Relaxed structures: Ni2PdSn

In Ni2PdSn, every Pd atom was replaced by Cu or Ag. Each began in the structure of Ni2PdSn, and the atoms and the lattice relaxed within its symmetry.

Ni2AgSn (Fm-3m), held on the lattice of Ni2PdSn, relaxed in PBE (Quantum ESPRESSO):
{"group": "Fm-3m", "cell": {"a": 6.105}, "sites": [["Ag", "4a", 0, 0, 0], ["Ni", "8c", 0.25, 0.25, 0.25], ["Sn", "4b", 0, 0, 0.5]]}
